Relaxed structures: La3Ni2B2N3

Biaxial strain was applied to La3Ni2B2N3 in the (001) plane. Positive strain is tensile. The atoms and the rest of the lattice relaxed, so that the only stress is the imposed one.

La3Ni2B2N3 (I4/mmm), relaxed in r2SCAN (VASP):
{"group": "I4/mmm", "cell": {"a": 3.757, "c": 19.883}, "sites": [["B", "4e", 0, 0, 0.2006], ["La", "2a", 0, 0, 0], ["La", "4e", 0, 0, 0.3692], ["N", "2b", 0, 0, 0.5], ["N", "4e", 0, 0, 0.1277], ["Ni", "4d", 0, 0.5, 0.25]]}

La3Ni2B2N3 (I4/mmm), relaxed in LDA (CP2K):
{"group": "I4/mmm", "cell": {"a": 3.705, "c": 19.657}, "sites": [["B", "4e", 0, 0, 0.2013], ["La", "2a", 0, 0, 0], ["La", "4e", 0, 0, 0.3695], ["N", "2b", 0, 0, 0.5], ["N", "4e", 0, 0, 0.1282], ["Ni", "4d", 0, 0.5, 0.25]]}

La3Ni2B2N3 (I4/mmm), -2.4% biaxial strain in the (001) plane, relaxed in r2SCAN (VASP):
{"group": "I4/mmm", "cell": {"a": 3.667, "c": 20.461}, "sites": [["B", "4e", 0, 0, 0.1972], ["La", "2a", 0, 0, 0], ["La", "4e", 0, 0, 0.3706], ["N", "2b", 0, 0, 0.5], ["N", "4e", 0, 0, 0.1263], ["Ni", "4d", 0, 0.5, 0.25]]}

La3Ni2B2N3 (I4/mmm), -2.4% biaxial strain in the (001) plane, relaxed in PBEsol (VASP):
{"group": "I4/mmm", "cell": {"a": 3.632, "c": 20.283}, "sites": [["B", "4e", 0, 0, 0.1973], ["La", "2a", 0, 0, 0], ["La", "4e", 0, 0, 0.3711], ["N", "2b", 0, 0, 0.5], ["N", "4e", 0, 0, 0.1259], ["Ni", "4d", 0, 0.5, 0.25]]}

La3Ni2B2N3 (I4/mmm), -2.4% biaxial strain in the (001) plane, relaxed in LDA (CP2K):
{"group": "I4/mmm", "cell": {"a": 3.616, "c": 20.123}, "sites": [["B", "4e", 0, 0, 0.1986], ["La", "2a", 0, 0, 0], ["La", "4e", 0, 0, 0.3706], ["N", "2b", 0, 0, 0.5], ["N", "4e", 0, 0, 0.127], ["Ni", "4d", 0, 0.5, 0.25]]}

La3Ni2B2N3 (I4/mmm), -1.2% biaxial strain in the (001) plane, relaxed in r2SCAN (VASP):
{"group": "I4/mmm", "cell": {"a": 3.712, "c": 20.112}, "sites": [["B", "4e", 0, 0, 0.1994], ["La", "2a", 0, 0, 0], ["La", "4e", 0, 0, 0.3696], ["N", "2b", 0, 0, 0.5], ["N", "4e", 0, 0, 0.1272], ["Ni", "4d", 0, 0.5, 0.25]]}

La3Ni2B2N3 (I4/mmm), -1.2% biaxial strain in the (001) plane, relaxed in PBEsol (VASP):
{"group": "I4/mmm", "cell": {"a": 3.676, "c": 19.991}, "sites": [["B", "4e", 0, 0, 0.199], ["La", "2a", 0, 0, 0], ["La", "4e", 0, 0, 0.3704], ["N", "2b", 0, 0, 0.5], ["N", "4e", 0, 0, 0.1266], ["Ni", "4d", 0, 0.5, 0.25]]}

La3Ni2B2N3 (I4/mmm), -1.2% biaxial strain in the (001) plane, relaxed in LDA (CP2K):
{"group": "I4/mmm", "cell": {"a": 3.661, "c": 19.857}, "sites": [["B", "4e", 0, 0, 0.2001], ["La", "2a", 0, 0, 0], ["La", "4e", 0, 0, 0.3699], ["N", "2b", 0, 0, 0.5], ["N", "4e", 0, 0, 0.1277], ["Ni", "4d", 0, 0.5, 0.25]]}

La3Ni2B2N3 (I4/mmm), +1.2% biaxial strain in the (001) plane, relaxed in r2SCAN (VASP):
{"group": "I4/mmm", "cell": {"a": 3.802, "c": 19.686}, "sites": [["B", "4e", 0, 0, 0.2015], ["La", "2a", 0, 0, 0], ["La", "4e", 0, 0, 0.3689], ["N", "2b", 0, 0, 0.5], ["N", "4e", 0, 0, 0.1281], ["Ni", "4d", 0, 0.5, 0.25]]}

La3Ni2B2N3 (I4/mmm), +1.2% biaxial strain in the (001) plane, relaxed in PBEsol (VASP):
{"group": "I4/mmm", "cell": {"a": 3.766, "c": 19.585}, "sites": [["B", "4e", 0, 0, 0.2012], ["La", "2a", 0, 0, 0], ["La", "4e", 0, 0, 0.3695], ["N", "2b", 0, 0, 0.5], ["N", "4e", 0, 0, 0.1276], ["Ni", "4d", 0, 0.5, 0.25]]}

La3Ni2B2N3 (I4/mmm), +1.2% biaxial strain in the (001) plane, relaxed in LDA (CP2K):
{"group": "I4/mmm", "cell": {"a": 3.75, "c": 19.479}, "sites": [["B", "4e", 0, 0, 0.2022], ["La", "2a", 0, 0, 0], ["La", "4e", 0, 0, 0.3692], ["N", "2b", 0, 0, 0.5], ["N", "4e", 0, 0, 0.1286], ["Ni", "4d", 0, 0.5, 0.25]]}

La3Ni2B2N3 (I4/mmm), +2.4% biaxial strain in the (001) plane, relaxed in r2SCAN (VASP):
{"group": "I4/mmm", "cell": {"a": 3.847, "c": 19.513}, "sites": [["B", "4e", 0, 0, 0.2023], ["La", "2a", 0, 0, 0], ["La", "4e", 0, 0, 0.3687], ["N", "2b", 0, 0, 0.5], ["N", "4e", 0, 0, 0.1285], ["Ni", "4d", 0, 0.5, 0.25]]}

La3Ni2B2N3 (I4/mmm), +2.4% biaxial strain in the (001) plane, relaxed in PBEsol (VASP):
{"group": "I4/mmm", "cell": {"a": 3.81, "c": 19.419}, "sites": [["B", "4e", 0, 0, 0.2021], ["La", "2a", 0, 0, 0], ["La", "4e", 0, 0, 0.3693], ["N", "2b", 0, 0, 0.5], ["N", "4e", 0, 0, 0.128], ["Ni", "4d", 0, 0.5, 0.25]]}

La3Ni2B2N3 (I4/mmm), +2.4% biaxial strain in the (001) plane, relaxed in LDA (CP2K):
{"group": "I4/mmm", "cell": {"a": 3.794, "c": 19.323}, "sites": [["B", "4e", 0, 0, 0.2031], ["La", "2a", 0, 0, 0], ["La", "4e", 0, 0, 0.3689], ["N", "2b", 0, 0, 0.5], ["N", "4e", 0, 0, 0.129], ["Ni", "4d", 0, 0.5, 0.25]]}

La3Ni2B2N3 (I4/mmm), +2.4% biaxial strain in the (001) plane, other dimensions held, relaxed in r2SCAN (VASP):
{"group": "I4/mmm", "cell": {"a": 3.847, "c": 19.883}, "sites": [["B", "4e", 0, 0, 0.2013], ["La", "2a", 0, 0, 0], ["La", "4e", 0, 0, 0.3685], ["N", "2b", 0, 0, 0.5], ["N", "4e", 0, 0, 0.1286], ["Ni", "4d", 0, 0.5, 0.25]]}

La3Ni2B2N3 (I4/mmm), +2.4% biaxial strain in the (001) plane, other dimensions held, relaxed in PBEsol (VASP):
{"group": "I4/mmm", "cell": {"a": 3.81, "c": 19.774}, "sites": [["B", "4e", 0, 0, 0.2011], ["La", "2a", 0, 0, 0], ["La", "4e", 0, 0, 0.3692], ["N", "2b", 0, 0, 0.5], ["N", "4e", 0, 0, 0.128], ["Ni", "4d", 0, 0.5, 0.25]]}

La3Ni2B2N3 (I4/mmm), +2.4% biaxial strain in the (001) plane, other dimensions held, relaxed in LDA (CP2K):
{"group": "I4/mmm", "cell": {"a": 3.794, "c": 19.658}, "sites": [["B", "4e", 0, 0, 0.2022], ["La", "2a", 0, 0, 0], ["La", "4e", 0, 0, 0.3688], ["N", "2b", 0, 0, 0.5], ["N", "4e", 0, 0, 0.1291], ["Ni", "4d", 0, 0.5, 0.25]]}
